Relaxed structures: Ba2CuAgSb2

A uniaxial stress strained Ba2CuAgSb2 along [11-20]. Positive strain is tensile. The atoms and the rest of the lattice relaxed, so that the only stress is the imposed one.

Ba2CuAgSb2 (P-6m2), relaxed in r2SCAN (VASP):
{"group": "P-6m2", "cell": {"a": 4.745, "c": 9.433}, "sites": [["Ag", "1a", 0, 0, 0], ["Ba", "2i", "2/3", "1/3", 0.2519], ["Cu", "1d", "1/3", "2/3", 0.5], ["Sb", "1b", 0, 0, 0.5], ["Sb", "1c", "1/3", "2/3", 0]]}

Ba2CuAgSb2 (P-6m2), relaxed in N12 (VASP):
{"group": "P-6m2", "cell": {"a": 4.725, "c": 9.139}, "sites": [["Ag", "1a", 0, 0, 0], ["Ba", "2i", "2/3", "1/3", 0.2528], ["Cu", "1d", "1/3", "2/3", 0.5], ["Sb", "1b", 0, 0, 0.5], ["Sb", "1c", "1/3", "2/3", 0]]}

Ba2CuAgSb2 (P-6m2), relaxed in HSE06 (VASP):
{"group": "P-6m2", "cell": {"a": 4.766, "c": 9.401}, "sites": [["Ag", "1a", 0, 0, 0], ["Ba", "2i", "2/3", "1/3", 0.252], ["Cu", "1d", "1/3", "2/3", 0.5], ["Sb", "1b", 0, 0, 0.5], ["Sb", "1c", "1/3", "2/3", 0]]}

Ba2CuAgSb2 (P-6m2), -2% uniaxial strain along [11-20], relaxed in r2SCAN (VASP):
{"group": "Amm2", "cell": {"a": 9.488, "b": 4.65, "c": 8.263}, "sites": [["Ag", "2b", 0.5, 0, 0.6636], ["Ba", "4c", 0.248, 0, 0.9999], ["Cu", "2a", 0, 0, 0.3349], ["Sb", "2a", 0, 0, 0.6687], ["Sb", "2b", 0.5, 0, 0.3331]]}

Ba2CuAgSb2 (P-6m2), -2% uniaxial strain along [11-20], relaxed in PBEsol (GPAW):
{"group": "Amm2", "cell": {"a": 9.354, "b": 4.591, "c": 8.155}, "sites": [["Ag", "2b", 0.5, 0, 0.6632], ["Ba", "4c", 0.2474, 0, 0.9998], ["Cu", "2a", 0, 0, 0.3356], ["Sb", "2a", 0, 0, 0.6687], ["Sb", "2b", 0.5, 0, 0.3328]]}

Ba2CuAgSb2 (P-6m2), -2% uniaxial strain along [11-20], relaxed in N12 (VASP):
{"group": "Amm2", "cell": {"a": 9.203, "b": 4.631, "c": 8.228}, "sites": [["Ag", "2b", 0.5, 0, 0.6638], ["Ba", "4c", 0.2471, 0, 0.9999], ["Cu", "2a", 0, 0, 0.3348], ["Sb", "2a", 0, 0, 0.6685], ["Sb", "2b", 0.5, 0, 0.3332]]}

Ba2CuAgSb2 (P-6m2), -2% uniaxial strain along [11-20], relaxed in HSE06 (VASP):
{"group": "Amm2", "cell": {"a": 9.452, "b": 4.67, "c": 8.298}, "sites": [["Ag", "2b", 0.5, 0, 0.6644], ["Ba", "4c", 0.248, 0, 0.9999], ["Cu", "2a", 0, 0, 0.3341], ["Sb", "2a", 0, 0, 0.668], ["Sb", "2b", 0.5, 0, 0.3337]]}

Ba2CuAgSb2 (P-6m2), -1% uniaxial strain along [11-20], relaxed in r2SCAN (VASP):
{"group": "Amm2", "cell": {"a": 9.46, "b": 4.697, "c": 8.24}, "sites": [["Ag", "2b", 0.5, 0, 0.6651], ["Ba", "4c", 0.248, 0, 0.9999], ["Cu", "2a", 0, 0, 0.3342], ["Sb", "2a", 0, 0, 0.6677], ["Sb", "2b", 0.5, 0, 0.3331]]}

Ba2CuAgSb2 (P-6m2), -1% uniaxial strain along [11-20], relaxed in PBEsol (GPAW):
{"group": "Amm2", "cell": {"a": 9.31, "b": 4.638, "c": 8.139}, "sites": [["Ag", "2b", 0.5, 0, 0.665], ["Ba", "4c", 0.2475, 0, 0.9999], ["Cu", "2a", 0, 0, 0.3344], ["Sb", "2a", 0, 0, 0.6676], ["Sb", "2b", 0.5, 0, 0.3332]]}

Ba2CuAgSb2 (P-6m2), -1% uniaxial strain along [11-20], relaxed in N12 (VASP):
{"group": "Amm2", "cell": {"a": 9.169, "b": 4.678, "c": 8.207}, "sites": [["Ag", "2b", 0.5, 0, 0.6653], ["Ba", "4c", 0.2472, 0, 0.9999], ["Cu", "2a", 0, 0, 0.334], ["Sb", "2a", 0, 0, 0.6676], ["Sb", "2b", 0.5, 0, 0.3333]]}

Ba2CuAgSb2 (P-6m2), -1% uniaxial strain along [11-20], relaxed in HSE06 (VASP):
{"group": "Amm2", "cell": {"a": 9.428, "b": 4.718, "c": 8.274}, "sites": [["Ag", "2b", 0.5, 0, 0.6655], ["Ba", "4c", 0.248, 0, 0], ["Cu", "2a", 0, 0, 0.3338], ["Sb", "2a", 0, 0, 0.6674], ["Sb", "2b", 0.5, 0, 0.3334]]}

Ba2CuAgSb2 (P-6m2), +1% uniaxial strain along [11-20], relaxed in r2SCAN (VASP):
{"group": "Amm2", "cell": {"a": 9.408, "b": 4.792, "c": 8.198}, "sites": [["Ag", "2b", 0.5, 0, 0.3319], ["Ba", "4c", 0.2481, 0, 0.9999], ["Cu", "2a", 0, 0, 0.6674], ["Sb", "2a", 0, 0, 0.3344], ["Sb", "2b", 0.5, 0, 0.6665]]}

Ba2CuAgSb2 (P-6m2), +1% uniaxial strain along [11-20], relaxed in PBEsol (GPAW):
{"group": "Amm2", "cell": {"a": 9.256, "b": 4.732, "c": 8.087}, "sites": [["Ag", "2b", 0.5, 0, 0.3316], ["Ba", "4c", 0.2475, 0, 0.9999], ["Cu", "2a", 0, 0, 0.6678], ["Sb", "2a", 0, 0, 0.3342], ["Sb", "2b", 0.5, 0, 0.6665]]}

Ba2CuAgSb2 (P-6m2), +1% uniaxial strain along [11-20], relaxed in N12 (VASP):
{"group": "Amm2", "cell": {"a": 9.111, "b": 4.773, "c": 8.16}, "sites": [["Ag", "2b", 0.5, 0, 0.332], ["Ba", "4c", 0.2472, 0, 0.9999], ["Cu", "2a", 0, 0, 0.6674], ["Sb", "2a", 0, 0, 0.3342], ["Sb", "2b", 0.5, 0, 0.6666]]}

Ba2CuAgSb2 (P-6m2), +1% uniaxial strain along [11-20], relaxed in HSE06 (VASP):
{"group": "Amm2", "cell": {"a": 9.379, "b": 4.813, "c": 8.238}, "sites": [["Ag", "2b", 0.5, 0, 0.3323], ["Ba", "4c", 0.248, 0, 0], ["Cu", "2a", 0, 0, 0.6669], ["Sb", "2a", 0, 0, 0.3341], ["Sb", "2b", 0.5, 0, 0.6668]]}

Ba2CuAgSb2 (P-6m2), +2% uniaxial strain along [11-20], relaxed in r2SCAN (VASP):
{"group": "Amm2", "cell": {"a": 9.382, "b": 4.84, "c": 8.179}, "sites": [["Ag", "2b", 0.5, 0, 0.3307], ["Ba", "4c", 0.2481, 0, 0.9999], ["Cu", "2a", 0, 0, 0.6677], ["Sb", "2a", 0, 0, 0.3353], ["Sb", "2b", 0.5, 0, 0.6664]]}

Ba2CuAgSb2 (P-6m2), +2% uniaxial strain along [11-20], relaxed in PBEsol (GPAW):
{"group": "Amm2", "cell": {"a": 9.228, "b": 4.778, "c": 8.068}, "sites": [["Ag", "2b", 0.5, 0, 0.3303], ["Ba", "4c", 0.2475, 0, 0.9998], ["Cu", "2a", 0, 0, 0.6685], ["Sb", "2a", 0, 0, 0.3352], ["Sb", "2b", 0.5, 0, 0.6663]]}

Ba2CuAgSb2 (P-6m2), +2% uniaxial strain along [11-20], relaxed in N12 (VASP):
{"group": "Amm2", "cell": {"a": 9.08, "b": 4.82, "c": 8.142}, "sites": [["Ag", "2b", 0.5, 0, 0.331], ["Ba", "4c", 0.2472, 0, 0.9998], ["Cu", "2a", 0, 0, 0.6676], ["Sb", "2a", 0, 0, 0.3351], ["Sb", "2b", 0.5, 0, 0.6666]]}

Ba2CuAgSb2 (P-6m2), +2% uniaxial strain along [11-20], relaxed in HSE06 (VASP):
{"group": "Amm2", "cell": {"a": 9.352, "b": 4.861, "c": 8.22}, "sites": [["Ag", "2b", 0.5, 0, 0.3314], ["Ba", "4c", 0.248, 0, 0.9999], ["Cu", "2a", 0, 0, 0.667], ["Sb", "2a", 0, 0, 0.3347], ["Sb", "2b", 0.5, 0, 0.6669]]}

Ba2CuAgSb2 (P-6m2), +2% uniaxial strain along [11-20], other dimensions held, relaxed in r2SCAN (VASP):
{"group": "Amm2", "cell": {"a": 9.433, "b": 4.84, "c": 8.218}, "sites": [["Ag", "2b", 0.5, 0, 0.3317], ["Ba", "4c", 0.2482, 0, 0], ["Cu", "2a", 0, 0, 0.6668], ["Sb", "2a", 0, 0, 0.3347], ["Sb", "2b", 0.5, 0, 0.6669]]}

Ba2CuAgSb2 (P-6m2), +2% uniaxial strain along [11-20], other dimensions held, relaxed in PBEsol (GPAW):
{"group": "Amm2", "cell": {"a": 9.281, "b": 4.778, "c": 8.114}, "sites": [["Ag", "2b", 0.5, 0, 0.331], ["Ba", "4c", 0.2476, 0, 0.9999], ["Cu", "2a", 0, 0, 0.668], ["Sb", "2a", 0, 0, 0.3347], ["Sb", "2b", 0.5, 0, 0.6664]]}

Ba2CuAgSb2 (P-6m2), +2% uniaxial strain along [11-20], other dimensions held, relaxed in N12 (VASP):
{"group": "Amm2", "cell": {"a": 9.138, "b": 4.82, "c": 8.185}, "sites": [["Ag", "2b", 0.5, 0, 0.3315], ["Ba", "4c", 0.2474, 0, 0.9999], ["Cu", "2a", 0, 0, 0.6675], ["Sb", "2a", 0, 0, 0.3347], ["Sb", "2b", 0.5, 0, 0.6666]]}

Ba2CuAgSb2 (P-6m2), +2% uniaxial strain along [11-20], other dimensions held, relaxed in HSE06 (VASP):
{"group": "Amm2", "cell": {"a": 9.401, "b": 4.861, "c": 8.254}, "sites": [["Ag", "2b", 0.5, 0, 0.3318], ["Ba", "4c", 0.2481, 0, 0], ["Cu", "2a", 0, 0, 0.6669], ["Sb", "2a", 0, 0, 0.3345], ["Sb", "2b", 0.5, 0, 0.6669]]}
